Relaxed structures: Fe3Sn4

Hydrostatic pressure was applied to Fe3Sn4. The atoms and the lattice relaxed at each pressure.

Fe3Sn4 (C2/m), at 1.5 GPa, spin-polarized, relaxed in PBEsol:
{"group": "C2/m", "cell": {"a": 12.155, "b": 4.101, "c": 5.225, "beta": 108.43}, "sites": [["Fe", "2a", 0, 0, 0], ["Fe", "4i", 0.2114, 0, 0.3514], ["Sn", "4i", 0.0674, 0.5, 0.3094], ["Sn", "4i", 0.1706, 0, 0.8165]]}

Fe3Sn4 (C2/m), at 1.5 GPa, spin-polarized, relaxed in r2SCAN:
{"group": "C2/m", "cell": {"a": 12.415, "b": 4.182, "c": 5.317, "beta": 108.34}, "sites": [["Fe", "2a", 0, 0, 0], ["Fe", "4i", 0.2121, 0, 0.3603], ["Sn", "4i", 0.0646, 0.5, 0.3158], ["Sn", "4i", 0.1738, 0, 0.8235]]}

Fe3Sn4 (C2/m), at 3 GPa, spin-polarized, relaxed in PBEsol:
{"group": "C2/m", "cell": {"a": 12.097, "b": 4.082, "c": 5.207, "beta": 108.46}, "sites": [["Fe", "2a", 0, 0, 0], ["Fe", "4i", 0.2115, 0, 0.3506], ["Sn", "4i", 0.0672, 0.5, 0.3095], ["Sn", "4i", 0.1706, 0, 0.8158]]}

Fe3Sn4 (C2/m), at 3 GPa, spin-polarized, relaxed in r2SCAN:
{"group": "C2/m", "cell": {"a": 12.346, "b": 4.162, "c": 5.293, "beta": 108.46}, "sites": [["Fe", "2a", 0, 0, 0], ["Fe", "4i", 0.212, 0, 0.3593], ["Sn", "4i", 0.0645, 0.5, 0.3154], ["Sn", "4i", 0.1735, 0, 0.8224]]}

Fe3Sn4 (C2/m), at 4.5 GPa, spin-polarized, relaxed in PBEsol:
{"group": "C2/m", "cell": {"a": 12.044, "b": 4.065, "c": 5.19, "beta": 108.49}, "sites": [["Fe", "2a", 0, 0, 0], ["Fe", "4i", 0.2116, 0, 0.3498], ["Sn", "4i", 0.0671, 0.5, 0.3096], ["Sn", "4i", 0.1705, 0, 0.8152]]}

Fe3Sn4 (C2/m), at 4.5 GPa, spin-polarized, relaxed in r2SCAN:
{"group": "C2/m", "cell": {"a": 12.28, "b": 4.142, "c": 5.271, "beta": 108.53}, "sites": [["Fe", "2a", 0, 0, 0], ["Fe", "4i", 0.212, 0, 0.3582], ["Sn", "4i", 0.0644, 0.5, 0.3153], ["Sn", "4i", 0.1732, 0, 0.8215]]}
